KAgF6 (R-3m)

The starting structure is a calculated one from the Alexandria database (agm002148503).

How was it computed?
The geometry is from PBEsol (GPAW, 600 eV cutoff) under symmetry constraints. Values from the hybrid HSE06 (VASP), the machine-learned potential PET-MAD-S 1.6 and r2SCAN (VASP) follow a separate relaxation.

Computing times, on virtual CPUs of a shared AMD EPYC server
Method | k-points | One run
PBEsol (GPAW) | 5×5×5 | 81 s on 2 CPUs
r2SCAN (VASP) | 5×5×5 | not given
LMBJ (VASP) | 5×5×5 | not given
PBEsol0 (VASP) | 3×3×3 | not given
HSE06 (VASP) | 3×3×3 | not given
PET-MAD-S 1.6 | n/a | under 1 s on 1 CPU
One run is the wall time to compute the 8-atom cell from scratch, at fixed geometry with those k-points, plus any analysis of its bands, orbitals and charges, which differs between methods. Semilocal runs correct the energies, forces and stresses of PBEsol0 (VASP) and HSE06 (VASP) for a coarse k-mesh, and a single run's time leaves them out.

The HSE06 k-mesh is coarse, which can put its gap about 0.05 eV off.

Where are the atoms?
{"space_group": "R-3m (No. 166, hexagonal axes)", "abc_angstrom": [7.639, 7.639, 7.168], "angles": [90, 90, 120], "sites": [["F", "18h", 0.2192, 0.4383, 0.0081], ["K", "3a", 0, 0, 0], ["Ag", "3b", 0, 0, 0.5]]}

What is known of its stability?
At 0 K, PBEsol finds no imaginary vibration at the zone centre, though PBEsol in the program VASP finds it unstable, with imaginary vibration at the zone centre (down to 47i cm⁻¹).

What does the calculation predict?
Property | PBEsol | HSE06 | PET-MAD-S 1.6 | r2SCAN
Band gap (eV) | 1.49 | 3.62 | n/a | 1.72
Formation energy (eV/atom) | −1.369 | −1.245 | −1.463 | −1.502
Volume per atom (Å³) | 15.09 | 15.82 | 14.69 | 14.65
Bulk modulus (GPa) | 18 | n/a | 24 | 24
Harmonic-mean hole mass (m_e) | 4.02 | n/a | n/a | 4.05
Shear modulus (GPa) | 7 | n/a | 15 | 10
Debye temperature from elasticity (K) | 189 | n/a | 269 | 220

In PBEsol the gap is indirect; the valence edge is mainly F p; the conduction edge is mainly F p and Ag d. In VASP, PBEsol gives a band gap of 1.37 eV.